Relaxed structures: TiSnS3Se

In TiSnS3Se, one Sn atom in 4 was replaced by Nb or Sb. All runs used one cell of 24 atoms, in which the atoms and the lattice relaxed.

Nb substituting for Sn in TiSnS3Se (P3m1), 1 in 4, relaxed in PBE+D3(BJ) (VASP):
{"group": "P3m1", "cell": {"a": 7.097, "c": 11.582}, "sites": [["Nb", "1a", 0, 0, 0.8559], ["S", "1a", 0, 0, 0.2515], ["S", "1b", "1/3", "2/3", 0.7504], ["S", "1c", "2/3", "1/3", 0.0141], ["S", "3d", 0.1542, 0.3084, 0.0064], ["S", "3d", 0.3306, 0.1653, 0.7497], ["S", "3d", 0.5, 0.0001, 0.2508], ["Se", "1c", "2/3", "1/3", 0.4991], ["Se", "3d", 0.1669, 0.3337, 0.4994], ["Sn", "3d", 0.0055, 0.5027, 0.8871], ["Ti", "1b", "1/3", "2/3", 0.3616], ["Ti", "3d", 0.3332, 0.1666, 0.3624]]}

Sb substituting for Sn in TiSnS3Se (P3m1), 1 in 4, relaxed in PBE+D3(BJ) (VASP):
{"group": "P3m1", "cell": {"a": 7.122, "c": 11.669}, "sites": [["S", "1a", 0, 0, 0.2513], ["S", "1b", "1/3", "2/3", 0.7507], ["S", "1c", "2/3", "1/3", 0.0097], ["S", "3d", 0.0004, 0.5002, 0.2511], ["S", "3d", 0.1694, 0.3387, 0.0119], ["S", "3d", 0.3389, 0.1695, 0.7483], ["Sb", "1a", 0, 0, 0.8799], ["Se", "1c", "2/3", "1/3", 0.4962], ["Se", "3d", 0.1665, 0.333, 0.4969], ["Sn", "3d", 0.5, 0, 0.8802], ["Ti", "1b", "1/3", "2/3", 0.3623], ["Ti", "3d", 0.3337, 0.1668, 0.3615]]}
